Relaxed structures: K2SiP2

In K2SiP2, a fraction x of the P atoms was replaced by As. Every composition used one cell of 10 atoms with 4 of these sites, and the atoms and the lattice relaxed.

K2SiP2 (Ibam), relaxed in r2SCAN (VASP):
{"group": "Ibam", "cell": {"a": 6.868, "b": 12.976, "c": 6.092}, "sites": [["K", "8j", 0.1614, 0.3538, 0.5], ["P", "8j", 0.1645, 0.0959, 0.5], ["Si", "4a", 0, 0, 0.25]]}

K2SiP2 (Ibam), relaxed in PBEsol (GPAW):
{"group": "Ibam", "cell": {"a": 6.785, "b": 12.847, "c": 6.078}, "sites": [["K", "8j", 0.162, 0.3544, 0.5], ["P", "8j", 0.1665, 0.0981, 0.5], ["Si", "4a", 0, 0, 0.25]]}

K2SiP2 (Ibam), relaxed in PBEsol+D3(BJ) (VASP):
{"group": "Ibam", "cell": {"a": 6.635, "b": 12.613, "c": 5.992}, "sites": [["K", "8j", 0.1581, 0.3539, 0.5], ["P", "8j", 0.1701, 0.0997, 0.5], ["Si", "4a", 0, 0, 0.25]]}

K2SiP2 (Ibam), relaxed in vdW-DF3-opt1 (Quantum ESPRESSO):
{"group": "Ibam", "cell": {"a": 6.735, "b": 12.789, "c": 6.076}, "sites": [["K", "8j", 0.1598, 0.354, 0.5], ["P", "8j", 0.1685, 0.0988, 0.5], ["Si", "4a", 0, 0, 0.25]]}

K2SiP2 (Ibam), relaxed in revTPSS (VASP):
{"group": "Ibam", "cell": {"a": 6.897, "b": 13.049, "c": 6.103}, "sites": [["K", "8j", 0.1653, 0.355, 0.5], ["P", "8j", 0.1633, 0.0965, 0.5], ["Si", "4a", 0, 0, 0.25]]}

K4Si2AsP3 (Cm), relaxed in PBEsol (GPAW):
{"group": "Cm", "cell": {"a": 14.558, "b": 6.141, "c": 6.825, "beta": 117.29}, "sites": [["As", "2a", 0.1026, 0.5, 0.2751], ["K", "2a", 0.1449, 0, 0.4807], ["K", "2a", 0.1463, 0.5, 0.8126], ["K", "2a", 0.3519, 0, 0.1902], ["K", "2a", 0.3594, 0.5, 0.5176], ["P", "2a", 0.0961, 0, 0.9259], ["P", "2a", 0.3998, 0.5, 0.0632], ["P", "2a", 0.4022, 0, 0.7412], ["Si", "4b", 0.4984, 0.2537, 0.9968]]}

K4Si2AsP3 (Cm), relaxed in vdW-DF3-opt1 (Quantum ESPRESSO):
{"group": "Cm", "cell": {"a": 14.484, "b": 6.139, "c": 6.774, "beta": 117.21}, "sites": [["As", "2a", 0.1033, 0.5, 0.2783], ["K", "2a", 0.1453, 0, 0.4829], ["K", "2a", 0.1467, 0.5, 0.8118], ["K", "2a", 0.3517, 0, 0.1927], ["K", "2a", 0.3592, 0.5, 0.5149], ["P", "2a", 0.0967, 0, 0.9242], ["P", "2a", 0.3991, 0.5, 0.0642], ["P", "2a", 0.4015, 0, 0.7381], ["Si", "4b", 0.4983, 0.2537, 0.9964]]}

K4Si2AsP3 (Cm), relaxed in PBEsol+D3(BJ) (SIESTA):
{"group": "Cm", "cell": {"a": 14.234, "b": 6.073, "c": 6.664, "beta": 117.16}, "sites": [["As", "2a", 0.1052, 0.5, 0.2807], ["K", "2a", 0.1448, 0, 0.485], ["K", "2a", 0.1462, 0.5, 0.808], ["K", "2a", 0.3522, 0, 0.1965], ["K", "2a", 0.3597, 0.5, 0.5136], ["P", "2a", 0.0992, 0, 0.9254], ["P", "2a", 0.397, 0.5, 0.0642], ["P", "2a", 0.3992, 0, 0.734], ["Si", "4b", 0.4982, 0.2535, 0.9963]]}

K2SiAsP (Ima2), relaxed in PBEsol (GPAW):
{"group": "Ima2", "cell": {"a": 6.202, "b": 13.031, "c": 6.864}, "sites": [["As", "4b", 0.25, 0.6048, 0.9192], ["K", "4b", 0.25, 0.1473, 0.5859], ["K", "4b", 0.25, 0.6412, 0.4127], ["P", "4b", 0.25, 0.0957, 0.0853], ["Si", "4a", 0, 0, 0.247]]}

K2SiAsP (Ima2), relaxed in PBEsol+D3(BJ) (VASP):
{"group": "Ima2", "cell": {"a": 6.109, "b": 12.784, "c": 6.708}, "sites": [["As", "4b", 0.25, 0.6064, 0.9227], ["K", "4b", 0.25, 0.1477, 0.5906], ["K", "4b", 0.25, 0.6417, 0.4095], ["P", "4b", 0.25, 0.0977, 0.0809], ["Si", "4a", 0, 0, 0.2462]]}

K2SiAsP (Ima2), relaxed in vdW-DF3-opt1 (Quantum ESPRESSO):
{"group": "Ima2", "cell": {"a": 6.2, "b": 12.972, "c": 6.815}, "sites": [["As", "4b", 0.25, 0.6055, 0.9213], ["K", "4b", 0.25, 0.1475, 0.5884], ["K", "4b", 0.25, 0.6416, 0.4112], ["P", "4b", 0.25, 0.0965, 0.0827], ["Si", "4a", 0, 0, 0.2464]]}

K2SiAsP (Ima2), relaxed in revTPSS (VASP):
{"group": "Ima2", "cell": {"a": 6.228, "b": 13.234, "c": 6.977}, "sites": [["As", "4b", 0.25, 0.6029, 0.9165], ["K", "4b", 0.25, 0.1464, 0.5823], ["K", "4b", 0.25, 0.6412, 0.4157], ["P", "4b", 0.25, 0.094, 0.0885], ["Si", "4a", 0, 0, 0.247]]}

K4Si2As3P (Cm), relaxed in PBEsol (GPAW):
{"group": "Cm", "cell": {"a": 14.754, "b": 6.272, "c": 6.892, "beta": 117.27}, "sites": [["As", "2a", 0.1005, 0.5, 0.2713], ["As", "2a", 0.1026, 0, 0.9293], ["As", "2a", 0.3953, 0, 0.7318], ["K", "2a", 0.1407, 0, 0.475], ["K", "2a", 0.1478, 0.5, 0.8156], ["K", "2a", 0.3564, 0, 0.195], ["K", "2a", 0.3578, 0.5, 0.5183], ["P", "2a", 0.4022, 0.5, 0.0641], ["Si", "4b", 0.4983, 0.2539, 0.9999]]}

K4Si2As3P (Cm), relaxed in vdW-DF3-opt1 (Quantum ESPRESSO):
{"group": "Cm", "cell": {"a": 14.677, "b": 6.27, "c": 6.845, "beta": 117.18}, "sites": [["As", "2a", 0.1012, 0.5, 0.275], ["As", "2a", 0.1034, 0, 0.9274], ["As", "2a", 0.3944, 0, 0.7286], ["K", "2a", 0.141, 0, 0.4763], ["K", "2a", 0.1482, 0.5, 0.8147], ["K", "2a", 0.3563, 0, 0.1967], ["K", "2a", 0.3577, 0.5, 0.5156], ["P", "2a", 0.4014, 0.5, 0.0656], ["Si", "4b", 0.4982, 0.2539, 0]]}

K4Si2As3P (Cm), relaxed in PBEsol+D3(BJ) (SIESTA):
{"group": "Cm", "cell": {"a": 14.415, "b": 6.192, "c": 6.727, "beta": 117.11}, "sites": [["As", "2a", 0.1034, 0.5, 0.2781], ["As", "2a", 0.1055, 0, 0.9284], ["As", "2a", 0.3924, 0, 0.725], ["K", "2a", 0.1404, 0, 0.4781], ["K", "2a", 0.1478, 0.5, 0.8107], ["K", "2a", 0.3568, 0, 0.2001], ["K", "2a", 0.3582, 0.5, 0.5138], ["P", "2a", 0.3991, 0.5, 0.0657], ["Si", "4b", 0.4982, 0.2537, 0]]}

K2SiAs2 (Ibam), relaxed in r2SCAN (VASP):
{"group": "Ibam", "cell": {"a": 7.002, "b": 13.322, "c": 6.358}, "sites": [["As", "8j", 0.1672, 0.1001, 0.5], ["K", "8j", 0.1647, 0.3562, 0.5], ["Si", "4a", 0, 0, 0.25]]}

K2SiAs2 (Ibam), relaxed in PBEsol (GPAW):
{"group": "Ibam", "cell": {"a": 6.921, "b": 13.201, "c": 6.339}, "sites": [["As", "8j", 0.1677, 0.1026, 0.5], ["K", "8j", 0.1645, 0.3572, 0.5], ["Si", "4a", 0, 0, 0.25]]}

K2SiAs2 (Ibam), relaxed in PBEsol+D3(BJ) (VASP):
{"group": "Ibam", "cell": {"a": 6.768, "b": 12.938, "c": 6.237}, "sites": [["As", "8j", 0.1718, 0.1046, 0.5], ["K", "8j", 0.161, 0.3568, 0.5], ["Si", "4a", 0, 0, 0.25]]}

K2SiAs2 (Ibam), relaxed in vdW-DF3-opt1 (Quantum ESPRESSO):
{"group": "Ibam", "cell": {"a": 6.878, "b": 13.142, "c": 6.337}, "sites": [["As", "8j", 0.1704, 0.1035, 0.5], ["K", "8j", 0.1631, 0.357, 0.5], ["Si", "4a", 0, 0, 0.25]]}
